Relaxed structures: Cu2NiSn

In Cu2NiSn, every Ni atom was replaced by Co, Pd or Ag. Each began in the structure of Cu2NiSn, and the atoms and the lattice relaxed within its symmetry.

Cu2NiSn (Fm-3m), unstable to distortion according to a learned potential, relaxed in LDA (SIESTA):
{"group": "Fm-3m", "cell": {"a": 5.93}, "sites": [["Cu", "8c", 0.25, 0.25, 0.25], ["Ni", "4b", 0, 0, 0.5], ["Sn", "4a", 0, 0, 0]]}

Cu2CoSn (Fm-3m), spin-polarized, not the ground state, unstable to distortion according to a learned potential, relaxed in PBEsol (GPAW):
{"group": "Fm-3m", "cell": {"a": 5.969}, "sites": [["Co", "4b", 0, 0, 0.5], ["Cu", "8c", 0.25, 0.25, 0.25], ["Sn", "4a", 0, 0, 0]]}

Cu2CoSn (Fm-3m), spin-polarized, not the ground state, unstable to distortion according to a learned potential, relaxed in LDA (SIESTA):
{"group": "Fm-3m", "cell": {"a": 5.918}, "sites": [["Co", "4b", 0, 0, 0.5], ["Cu", "8c", 0.25, 0.25, 0.25], ["Sn", "4a", 0, 0, 0]]}

Cu2PdSn (Fm-3m), unstable to distortion according to a learned potential, relaxed in PBEsol (GPAW):
{"group": "Fm-3m", "cell": {"a": 6.141}, "sites": [["Cu", "8c", 0.25, 0.25, 0.25], ["Pd", "4b", 0, 0, 0.5], ["Sn", "4a", 0, 0, 0]]}

Cu2PdSn (Fm-3m), unstable to distortion according to a learned potential, relaxed in LDA (SIESTA):
{"group": "Fm-3m", "cell": {"a": 6.088}, "sites": [["Cu", "8c", 0.25, 0.25, 0.25], ["Pd", "4b", 0, 0, 0.5], ["Sn", "4a", 0, 0, 0]]}

Cu2AgSn (Fm-3m), unstable to distortion according to a learned potential, relaxed in PBEsol (GPAW):
{"group": "Fm-3m", "cell": {"a": 6.256}, "sites": [["Ag", "4b", 0, 0, 0.5], ["Cu", "8c", 0.25, 0.25, 0.25], ["Sn", "4a", 0, 0, 0]]}

Cu2AgSn (Fm-3m), unstable to distortion according to a learned potential, relaxed in LDA (SIESTA):
{"group": "Fm-3m", "cell": {"a": 6.198}, "sites": [["Ag", "4b", 0, 0, 0.5], ["Cu", "8c", 0.25, 0.25, 0.25], ["Sn", "4a", 0, 0, 0]]}

Cu2AgSn (Fm-3m), held on the lattice of Cu2NiSn, relaxed in PBEsol (GPAW):
{"group": "Fm-3m", "cell": {"a": 5.976}, "sites": [["Ag", "4b", 0, 0, 0.5], ["Cu", "8c", 0.25, 0.25, 0.25], ["Sn", "4a", 0, 0, 0]]}

Cu2AgSn (Fm-3m), held on the lattice of Cu2NiSn, relaxed in LDA (SIESTA):
{"group": "Fm-3m", "cell": {"a": 5.93}, "sites": [["Ag", "4b", 0, 0, 0.5], ["Cu", "8c", 0.25, 0.25, 0.25], ["Sn", "4a", 0, 0, 0]]}
